Relaxed structures: Pb3ZrTi2O9

Hydrostatic pressure was applied to Pb3ZrTi2O9. The atoms and the lattice relaxed at each pressure.

Pb3ZrTi2O9 (Cmm2), at 2.5 GPa, relaxed in PBE (doubtful):
{"group": "Cmm2", "cell": {"a": 5.606, "b": 16.817, "c": 4.318}, "sites": [["O", "2b", 0, 0.5, 0.0308], ["O", "4c", 0.25, 0.25, 0.4876], ["O", "4e", 0, 0.1705, 0.989], ["O", "8f", 0.24, 0.0871, 0.493], ["Pb", "2a", 0, 0, 0.1294], ["Pb", "4e", 0, 0.3301, 0.1251], ["Ti", "4e", 0, 0.1689, 0.5816], ["Zr", "2b", 0, 0.5, 0.5719]]}

Pb3ZrTi2O9 (Cmm2), at 5 GPa, relaxed in PBE (doubtful):
{"group": "Cmm2", "cell": {"a": 5.597, "b": 16.789, "c": 4.221}, "sites": [["O", "2b", 0, 0.5, 0.0355], ["O", "4c", 0.25, 0.25, 0.4912], ["O", "4e", 0, 0.1706, 0.998], ["O", "8f", 0.2396, 0.0872, 0.4961], ["Pb", "2a", 0, 0, 0.1193], ["Pb", "4e", 0, 0.3295, 0.1155], ["Ti", "4e", 0, 0.1688, 0.5785], ["Zr", "2b", 0, 0.5, 0.5651]]}

Pb3ZrTi2O9 (Cmm2), at 7.5 GPa, relaxed in PBE (doubtful):
{"group": "Cmm2", "cell": {"a": 5.581, "b": 16.739, "c": 4.162}, "sites": [["O", "2b", 0, 0.5, 0.0379], ["O", "4c", 0.25, 0.25, 0.4941], ["O", "4e", 0, 0.1706, 0.0042], ["O", "8f", 0.2394, 0.0872, 0.4982], ["Pb", "2a", 0, 0, 0.1122], ["Pb", "4e", 0, 0.3293, 0.1083], ["Ti", "4e", 0, 0.1687, 0.5765], ["Zr", "2b", 0, 0.5, 0.5616]]}
